Relaxed structures: Al6As5Sb

One point defect at a time was put into Al6As5Sb: As-on-Al antisite (next to 3 As and 1 Sb); Al vacancy (next to 4 As); As vacancy (site 2 of 3). The perfect cell has 24 atoms. Its lattice was held, and the atoms relaxed.

Al6As5Sb (C222), relaxed in r2SCAN+D4:
{"group": "C222", "cell": {"a": 5.744, "b": 17.212, "c": 5.743}, "sites": [["Al", "4k", 0.25, 0.25, 0.2442], ["Al", "8l", 0.2397, 0.0876, 0.7378], ["As", "2d", 0, 0, 0.5], ["As", "4g", 0, 0.1678, 0], ["As", "4h", 0, 0.33, 0.5], ["Sb", "2b", 0, 0.5, 0]]}

A neutral As-on-Al antisite (next to 3 As and 1 Sb) in Al6As5Sb (C222), 24-atom cell, relaxed in r2SCAN:
24
Lattice="5.7632 0 5.7624 -5.7632 0 5.7624 2.8816 -8.6345 0" pbc="T T T"
Al 1.486 -7.1 1.487
Al 1.38 -1.575 1.465
As -0.123 -0.156 2.73
As 0.028 -5.7 2.916
As 2.884 -2.956 2.882
As 4.178 -7.075 4.172
Al 4.372 -1.518 4.235
Al -1.476 -7.125 4.28
Al -1.411 -1.518 4.253
Al 1.459 -4.315 4.395
Sb 5.737 -8.608 5.733
As 5.749 -2.933 5.732
As -2.859 -5.727 5.774
As -0.008 -2.882 5.755
Sb -2.866 -0.002 5.794
As 2.85 -5.66 5.91
Al -1.411 -4.316 7.179
Al 4.349 -4.287 7.236
Al 1.529 -7.147 7.304
Al 1.366 -1.507 7.268
As 0.12 -5.643 8.593
As 2.87 -2.908 8.654
As 0.024 -0.006 8.673
Al 1.472 -4.313 10.116

A neutral As-on-Al antisite (next to 3 As and 1 Sb) in Al6As5Sb (C222), 24-atom cell, relaxed in PBEsol:
24
Lattice="5.7572 0 5.7563 -5.7572 0 5.7563 2.8786 -8.6233 0" pbc="T T T"
Al 1.482 -7.083 1.485
Al 1.379 -1.573 1.467
As -0.117 -0.14 2.733
As 0.026 -5.688 2.915
As 2.88 -2.954 2.88
As 4.175 -7.072 4.164
Al -1.411 -1.514 4.247
Al 4.365 -1.515 4.233
Al -1.475 -7.115 4.275
Al 1.459 -4.311 4.394
Sb 5.733 -8.597 5.73
As -0.007 -2.875 5.747
As 5.741 -2.926 5.727
As -2.856 -5.718 5.766
Sb -2.865 -0.003 5.789
As 2.852 -5.667 5.894
Al -1.41 -4.308 7.169
Al 4.345 -4.284 7.225
Al 1.528 -7.143 7.298
Al 1.368 -1.505 7.26
As 0.113 -5.639 8.583
As 2.867 -2.909 8.642
As 0.026 -0.009 8.667
Al 1.468 -4.308 10.106

A neutral As-on-Al antisite (next to 3 As and 1 Sb) in Al6As5Sb (C222), 24-atom cell, relaxed in r2SCAN+D4:
24
Lattice="5.7442 0 5.7434 -5.7442 0 5.7434 2.8721 -8.6058 0" pbc="T T T"
Al 1.479 -7.075 1.48
Al 1.377 -1.573 1.461
As -0.127 -0.159 2.715
As 0.03 -5.68 2.909
As 2.875 -2.949 2.873
As 4.157 -7.048 4.152
Al -1.407 -1.514 4.239
Al 4.356 -1.512 4.221
Al -1.471 -7.101 4.266
Al 1.457 -4.302 4.383
Sb 5.713 -8.574 5.708
As -0.008 -2.873 5.736
As 5.729 -2.923 5.713
As -2.849 -5.708 5.756
Sb -2.855 -0.002 5.776
As 2.843 -5.642 5.894
Al -1.405 -4.302 7.156
Al 4.337 -4.272 7.215
Al 1.362 -1.501 7.242
Al 1.526 -7.126 7.282
As 0.121 -5.625 8.566
As 2.86 -2.898 8.625
As 0.026 -0.008 8.647
Al 1.467 -4.298 10.084

A neutral Al vacancy (next to 4 As) in Al6As5Sb (C222), 24-atom cell, relaxed in r2SCAN:
23
Lattice="5.7632 0 5.7624 -5.7632 0 5.7624 2.8816 -8.6345 0" pbc="T T T"
Al 1.472 -7.121 1.518
Al 1.409 -1.514 1.518
As -0.067 -5.7 2.806
As 2.949 -2.935 2.806
As 0 0 2.89
Al -1.491 -7.096 4.23
Al 4.373 -1.539 4.23
Al 4.23 -7.084 4.278
Al -1.349 -1.551 4.278
Sb 0.032 -8.6 5.761
As -2.895 -5.767 5.764
As 2.89 -5.67 5.782
As -0.009 -2.964 5.782
As 5.777 -2.868 5.764
Sb 2.85 -0.034 5.761
Al -1.423 -4.387 7.167
Al 4.305 -4.248 7.167
Al 1.539 -7.079 7.275
Al 1.343 -1.555 7.275
As 0 0 8.649
As 0.011 -5.72 8.672
As 2.871 -2.914 8.672
Al 1.441 -4.317 10.133

A neutral Al vacancy (next to 4 As) in Al6As5Sb (C222), 24-atom cell, relaxed in PBEsol:
23
Lattice="5.7572 0 5.7563 -5.7572 0 5.7563 2.8786 -8.6233 0" pbc="T T T"
Al 1.47 -7.084 1.54
Al 1.409 -1.54 1.54
As -0.011 -5.63 2.875
As 2.89 -2.993 2.875
As 0 0 2.885
Al -1.469 -7.096 4.225
Al 4.347 -1.528 4.225
Al 4.198 -7.045 4.275
Al -1.319 -1.578 4.275
As 2.802 -5.584 5.704
As 0.076 -3.04 5.704
As -2.879 -5.76 5.761
As 5.758 -2.863 5.761
Sb -2.836 0 5.766
Sb 2.836 0 5.766
Al 1.538 -7.049 7.246
Al -1.416 -4.344 7.156
Al 4.295 -4.28 7.156
Al 1.34 -1.574 7.246
As 0 0 8.619
As 0.005 -5.706 8.659
As 2.873 -2.917 8.659
Al 1.439 -4.312 10.125

A neutral Al vacancy (next to 4 As) in Al6As5Sb (C222), 24-atom cell, relaxed in r2SCAN+D4:
23
Lattice="5.7442 0 5.7434 -5.7442 0 5.7434 2.8721 -8.6058 0" pbc="T T T"
Al 1.469 -7.088 1.52
Al 1.403 -1.518 1.52
As -0.051 -5.663 2.816
As 2.923 -2.942 2.816
As 0 0 2.88
Al -1.481 -7.074 4.217
Al 4.353 -1.532 4.217
Al 4.208 -7.051 4.263
Al -1.336 -1.555 4.263
Sb 0.034 -8.583 5.745
As -2.883 -5.747 5.745
As 2.857 -5.63 5.744
As 0.015 -2.976 5.744
As 5.755 -2.858 5.745
Sb 2.838 -0.023 5.745
Al -1.417 -4.364 7.143
Al 4.289 -4.242 7.143
Al 1.532 -7.05 7.245
Al 1.34 -1.556 7.245
As 0.01 -5.7 8.643
As 2.863 -2.906 8.643
As 0 0 8.614
Al 1.436 -4.303 10.1

A neutral As vacancy (site 2 of 3) in Al6As5Sb (C222), 24-atom cell, spin-polarized, relaxed in r2SCAN:
23
Lattice="5.7632 0 5.7624 -5.7632 0 5.7624 2.8816 -8.6345 0" pbc="T T T"
Al 1.387 -1.516 1.465
Al 1.543 -7.087 1.67
As -0.043 -5.665 2.913
As 2.856 -2.897 2.929
As 0.032 -0.044 2.945
Al -1.896 -6.78 4.24
Al 4.312 -7.155 4.292
Al 4.511 -1.575 4.253
Al -1.508 -1.453 4.27
Al 1.393 -4.291 4.383
Sb -0.246 -8.462 5.644
As 5.981 -3.061 5.663
As 2.885 -5.734 5.752
As -0.113 -2.89 5.799
Sb 3.024 0 5.799
Al 4.402 -4.295 7.097
Al 1.43 -7.165 7.179
Al -1.474 -4.347 7.311
Al 1.387 -1.502 7.284
As 2.847 -8.606 8.591
As 2.925 -2.953 8.585
As 0.031 -5.759 8.652
Al 1.796 -4.639 10.058

A neutral As vacancy (site 2 of 3) in Al6As5Sb (C222), 24-atom cell, spin-polarized, relaxed in PBEsol:
23
Lattice="5.7572 0 5.7563 -5.7572 0 5.7563 2.8786 -8.6233 0" pbc="T T T"
Al 1.384 -1.512 1.472
Al 1.695 -6.952 1.6
As -0.026 -5.675 2.892
As 2.837 -2.897 2.939
As 0.038 -0.033 2.936
Al -1.878 -6.78 4.227
Al 4.329 -7.172 4.306
Al 4.5 -1.573 4.251
Al -1.506 -1.447 4.259
Al 1.362 -4.279 4.391
Sb -0.252 -8.45 5.631
As 2.88 -5.73 5.74
As 5.977 -3.057 5.657
Sb 5.95 -8.602 5.841
As -0.163 -2.906 5.822
Al 4.397 -4.301 7.089
Al 1.424 -7.15 7.169
Al -1.584 -4.43 7.282
Al 1.382 -1.505 7.272
As 2.839 -8.592 8.581
As 0.023 -5.753 8.647
As 2.919 -2.958 8.575
Al 1.776 -4.618 10.06

A neutral As vacancy (site 2 of 3) in Al6As5Sb (C222), 24-atom cell, spin-polarized, relaxed in r2SCAN+D4:
23
Lattice="5.7442 0 5.7434 -5.7442 0 5.7434 2.8721 -8.6058 0" pbc="T T T"
Al 1.382 -1.511 1.462
Al 1.561 -7.043 1.653
As -0.042 -5.649 2.902
As 2.845 -2.891 2.919
As 0.033 -0.041 2.934
Al -1.891 -6.756 4.23
Al 4.498 -1.574 4.238
Al 4.302 -7.134 4.28
Al -1.505 -1.445 4.255
Al 1.384 -4.275 4.371
Sb -0.248 -8.431 5.625
As 5.965 -3.053 5.644
As 2.875 -5.715 5.733
Sb 5.895 -8.605 5.784
As -0.122 -2.881 5.784
Al 4.387 -4.283 7.074
Al 1.425 -7.14 7.156
Al -1.489 -4.351 7.277
Al 1.382 -1.498 7.26
As 2.837 -8.576 8.564
As 0.03 -5.738 8.624
As 2.914 -2.944 8.557
Al 1.79 -4.623 10.03
